Relaxed structures: In4Ga2N5As

One point defect at a time was put into In4Ga2N5As: N vacancy (site 4 of 5); Ga-on-In antisite (site 1 of 4); Ga interstitial. The perfect cell has 24 atoms. Its lattice was held, and the atoms relaxed.

A neutral N vacancy (site 4 of 5) in In4Ga2N5As (P1), 24-atom cell, relaxed in r2SCAN:
23
Lattice="-0.0327 3.4809 -5.8731 0.0328 3.481 5.8732 9.281 -1.7403 0.0527" pbc="T T T"
As 2.129 3.508 -3.789
N 5.287 1.733 -3.551
In 7.289 1.742 -2.858
In 0.694 1.681 -2.786
In 4.472 3.58 -2.805
N 0.919 1.733 -0.651
N 4.004 3.496 -0.684
N 3.979 -0.03 -0.639
N 7.38 1.742 -0.598
N 0.919 5.225 -0.648
N 7.37 5.218 -0.534
Ga 1.979 -0.009 -0.286
Ga 1.986 3.483 -0.346
Ga 8.254 0.013 0.108
In 5.131 1.73 0.059
Ga 8.262 3.47 0.111
In 5.161 5.21 0.151
As 2.28 3.469 2.016
N 8.097 0.07 2.104
N 8.138 3.429 2.105
In 0.683 1.818 3.081
In 7.078 1.759 3.057
In 4.549 3.366 3.133

A neutral N vacancy (site 4 of 5) in In4Ga2N5As (P1), 24-atom cell, relaxed in PBEsol:
23
Lattice="-0.0348 3.4664 -5.8615 0.0347 3.4665 5.8616 9.2642 -1.7333 0.056" pbc="T T T"
As 2.147 3.499 -3.788
N 5.274 1.726 -3.54
In 0.684 1.671 -2.784
In 7.27 1.733 -2.839
In 4.489 3.581 -2.787
N 0.914 1.726 -0.652
N 3.991 3.484 -0.675
N 3.974 -0.028 -0.634
N 7.356 1.734 -0.588
N 0.912 5.204 -0.642
N 7.35 5.196 -0.531
Ga 1.979 3.469 -0.369
Ga 1.977 -0.007 -0.305
Ga 8.232 0.01 0.107
In 5.121 1.728 0.072
Ga 8.236 3.456 0.113
In 5.151 5.189 0.159
As 2.292 3.447 2.001
N 8.082 0.064 2.1
N 8.119 3.413 2.104
In 7.067 1.747 3.061
In 0.67 1.811 3.081
In 4.559 3.341 3.131

A neutral Ga-on-In antisite (site 1 of 4) in In4Ga2N5As (P1), 24-atom cell, relaxed in r2SCAN:
24
Lattice="-0.0327 3.4809 -5.8731 0.0328 3.481 5.8732 9.281 -1.7403 0.0527" pbc="T T T"
As 2.078 3.49 -3.776
N 5.295 1.744 -3.602
In 7.266 1.743 -2.853
In 0.649 1.678 -2.789
In 4.39 3.484 -2.759
N 4.023 0.013 -0.6
N 0.921 1.738 -0.65
N 7.361 1.741 -0.599
N 4.029 3.471 -0.63
N 0.924 5.224 -0.64
Ga 1.989 0.003 -0.269
Ga 1.99 3.478 -0.314
Ga 8.254 0.015 0.084
Ga 8.254 3.466 0.089
In 5.196 5.216 0.092
In 5.183 1.748 0.168
As 2.208 3.463 2.042
N 8.069 0.109 2.118
N 8.074 3.372 2.123
N 5.437 1.741 2.364
Ga 7.269 1.739 2.928
In 0.663 1.797 3.098
In 4.456 3.483 3.151
N 7.409 1.74 5.146

A neutral Ga-on-In antisite (site 1 of 4) in In4Ga2N5As (P1), 24-atom cell, relaxed in PBEsol:
24
Lattice="-0.0348 3.4664 -5.8615 0.0347 3.4665 5.8616 9.2642 -1.7333 0.056" pbc="T T T"
As 2.084 3.478 -3.773
N 5.289 1.736 -3.593
In 0.646 1.667 -2.787
In 7.255 1.734 -2.835
In 4.389 3.469 -2.746
N 0.915 1.729 -0.65
N 4.014 0.013 -0.592
N 7.341 1.734 -0.592
N 4.02 3.456 -0.624
N 0.919 5.204 -0.639
Ga 1.984 0.004 -0.283
Ga 1.983 3.464 -0.335
Ga 8.233 0.012 0.086
Ga 8.233 3.453 0.093
In 5.186 5.195 0.098
In 5.173 1.741 0.175
As 2.218 3.444 2.025
N 8.053 0.107 2.117
N 8.06 3.36 2.123
N 5.43 1.735 2.363
Ga 7.259 1.732 2.943
In 0.657 1.793 3.091
In 4.454 3.469 3.154
N 7.394 1.733 5.136
